Relaxed structures: Sc3InAl2N6

A uniaxial stress strained Sc3InAl2N6 along [001]. Positive strain is tensile. Indices refer to the conventional cell of the ordered crystal (C2). The atoms and the rest of the lattice relaxed, so that the only stress is the imposed one.

Sc3InAl2N6 (C2), relaxed in r2SCAN+rVV10 (VASP):
{"group": "C2", "cell": {"a": 5.383, "b": 9.266, "c": 5.396, "beta": 109.53}, "sites": [["Al", "2b", 0, 0.1667, 0.5], ["Al", "2b", 0, 0.8342, 0.5], ["In", "2a", 0, 0.6658, 0], ["N", "4c", 0.2284, 0.9966, 0.7328], ["N", "4c", 0.2424, 0.1732, 0.2722], ["N", "4c", 0.2471, 0.3301, 0.7334], ["Sc", "2a", 0, 0.3327, 0], ["Sc", "2a", 0, 0.9994, 0], ["Sc", "2b", 0, 0.5014, 0.5]]}

Sc3InAl2N6 (C2), -1% uniaxial strain along [001], relaxed in r2SCAN (VASP):
{"group": "C2", "cell": {"a": 5.387, "b": 9.307, "c": 5.352, "beta": 109.16}, "sites": [["Al", "2b", 0, 0.1668, 0.5], ["Al", "2b", 0, 0.8345, 0.5], ["In", "2a", 0, 0.6659, 0], ["N", "4c", 0.2289, 0.9964, 0.7332], ["N", "4c", 0.2421, 0.1731, 0.2723], ["N", "4c", 0.2478, 0.3302, 0.7332], ["Sc", "2a", 0, 0.3324, 0], ["Sc", "2a", 0, 0.9993, 0], ["Sc", "2b", 0, 0.5015, 0.5]]}

Sc3InAl2N6 (C2), -1% uniaxial strain along [001], relaxed in PBEsol (VASP):
{"group": "C2", "cell": {"a": 5.369, "b": 9.265, "c": 5.331, "beta": 109.2}, "sites": [["Al", "2b", 0, 0.1666, 0.5], ["Al", "2b", 0, 0.8342, 0.5], ["In", "2a", 0, 0.6659, 0], ["N", "4c", 0.2295, 0.9958, 0.7337], ["N", "4c", 0.2416, 0.1726, 0.2721], ["N", "4c", 0.2469, 0.3311, 0.734], ["Sc", "2a", 0, 0.333, 0], ["Sc", "2a", 0, 0.9995, 0], ["Sc", "2b", 0, 0.5016, 0.5]]}

Sc3InAl2N6 (C2), -2% uniaxial strain along [001], relaxed in r2SCAN (VASP):
{"group": "C2", "cell": {"a": 5.383, "b": 9.335, "c": 5.298, "beta": 108.82}, "sites": [["Al", "2b", 0, 0.1669, 0.5], ["Al", "2b", 0, 0.8348, 0.5], ["In", "2a", 0, 0.666, 0], ["N", "4c", 0.2294, 0.9962, 0.7336], ["N", "4c", 0.2417, 0.173, 0.2723], ["N", "4c", 0.2484, 0.3304, 0.7329], ["Sc", "2a", 0, 0.3322, 0], ["Sc", "2a", 0, 0.9992, 0], ["Sc", "2b", 0, 0.5017, 0.5]]}

Sc3InAl2N6 (C2), -2% uniaxial strain along [001], relaxed in PBEsol (VASP):
{"group": "C2", "cell": {"a": 5.368, "b": 9.292, "c": 5.277, "beta": 108.88}, "sites": [["Al", "2b", 0, 0.1667, 0.5], ["Al", "2b", 0, 0.8345, 0.5], ["In", "2a", 0, 0.6659, 0], ["N", "4c", 0.2299, 0.9956, 0.734], ["N", "4c", 0.2414, 0.1725, 0.2721], ["N", "4c", 0.2474, 0.3312, 0.7337], ["Sc", "2a", 0, 0.3328, 0], ["Sc", "2a", 0, 0.9994, 0], ["Sc", "2b", 0, 0.5019, 0.5]]}

Sc3InAl2N6 (C2), -3% uniaxial strain along [001], relaxed in r2SCAN (VASP):
{"group": "C2", "cell": {"a": 5.382, "b": 9.365, "c": 5.244, "beta": 108.51}, "sites": [["Al", "2b", 0, 0.167, 0.5], ["Al", "2b", 0, 0.8351, 0.5], ["In", "2a", 0, 0.6661, 0], ["N", "4c", 0.2298, 0.996, 0.7339], ["N", "4c", 0.2414, 0.1728, 0.2723], ["N", "4c", 0.249, 0.3305, 0.7327], ["Sc", "2a", 0, 0.3319, 0], ["Sc", "2a", 0, 0.9991, 0], ["Sc", "2b", 0, 0.5019, 0.5]]}

Sc3InAl2N6 (C2), -3% uniaxial strain along [001], relaxed in PBEsol (VASP):
{"group": "C2", "cell": {"a": 5.367, "b": 9.322, "c": 5.223, "beta": 108.59}, "sites": [["Al", "2b", 0, 0.1669, 0.5], ["Al", "2b", 0, 0.8348, 0.5], ["In", "2a", 0, 0.666, 0], ["N", "4c", 0.2304, 0.9954, 0.7343], ["N", "4c", 0.2411, 0.1724, 0.2722], ["N", "4c", 0.248, 0.3314, 0.7335], ["Sc", "2a", 0, 0.3326, 0], ["Sc", "2a", 0, 0.9993, 0], ["Sc", "2b", 0, 0.5022, 0.5]]}

Sc3InAl2N6 (C2), -3% uniaxial strain along [001], relaxed in r2SCAN+rVV10 (VASP):
{"group": "C2", "cell": {"a": 5.375, "b": 9.349, "c": 5.234, "beta": 108.54}, "sites": [["Al", "2b", 0, 0.167, 0.5], ["Al", "2b", 0, 0.835, 0.5], ["In", "2a", 0, 0.666, 0], ["N", "4c", 0.2298, 0.996, 0.7338], ["N", "4c", 0.2415, 0.1728, 0.2723], ["N", "4c", 0.2489, 0.3305, 0.7327], ["Sc", "2a", 0, 0.3321, 0], ["Sc", "2a", 0, 0.9991, 0], ["Sc", "2b", 0, 0.502, 0.5]]}

Sc3InAl2N6 (C2), -3% uniaxial strain along [001], other dimensions held, relaxed in r2SCAN (VASP):
{"group": "C2", "cell": {"a": 5.376, "b": 9.28, "c": 5.244, "beta": 108.98}, "sites": [["Al", "2b", 0, 0.1668, 0.5], ["Al", "2b", 0, 0.8347, 0.5], ["In", "2a", 0, 0.6658, 0], ["N", "4c", 0.2288, 0.9963, 0.7332], ["N", "4c", 0.242, 0.1731, 0.2726], ["N", "4c", 0.2481, 0.3303, 0.7329], ["Sc", "2a", 0, 0.3323, 0], ["Sc", "2a", 0, 0.9992, 0], ["Sc", "2b", 0, 0.5018, 0.5]]}

Sc3InAl2N6 (C2), -3% uniaxial strain along [001], other dimensions held, relaxed in PBEsol (VASP):
{"group": "C2", "cell": {"a": 5.355, "b": 9.239, "c": 5.223, "beta": 109.01}, "sites": [["Al", "2b", 0, 0.1667, 0.5], ["Al", "2b", 0, 0.8345, 0.5], ["In", "2a", 0, 0.6657, 0], ["N", "4c", 0.2294, 0.9956, 0.7336], ["N", "4c", 0.2415, 0.1726, 0.2724], ["N", "4c", 0.2472, 0.3312, 0.7337], ["Sc", "2a", 0, 0.333, 0], ["Sc", "2a", 0, 0.9994, 0], ["Sc", "2b", 0, 0.502, 0.5]]}
